Relaxed structures: Ge3Si

In Ge3Si, every Ge atom was replaced by C, Sn or Pb. Each began in the structure of Ge3Si, and the atoms and the lattice relaxed within its symmetry.

C3Si (P3m1), relaxed in PBE (VASP):
{"group": "P3m1", "cell": {"a": 2.826, "c": 4.734}, "sites": [["C", "1b", "1/3", "2/3", 0.5372], ["C", "1c", "2/3", "1/3", 0.0972], ["C", "1c", "2/3", "1/3", 0.4251], ["Si", "1b", "1/3", "2/3", 0.9406]]}

Pb3Si (P3m1), unstable to distortion according to a learned potential, relaxed in PBE (VASP):
{"group": "P3m1", "cell": {"a": 4.599, "c": 8.067}, "sites": [["Pb", "1b", "1/3", "2/3", 0.5999], ["Pb", "1c", "2/3", "1/3", 0.0405], ["Pb", "1c", "2/3", "1/3", 0.4241], ["Si", "1b", "1/3", "2/3", 0.9355]]}
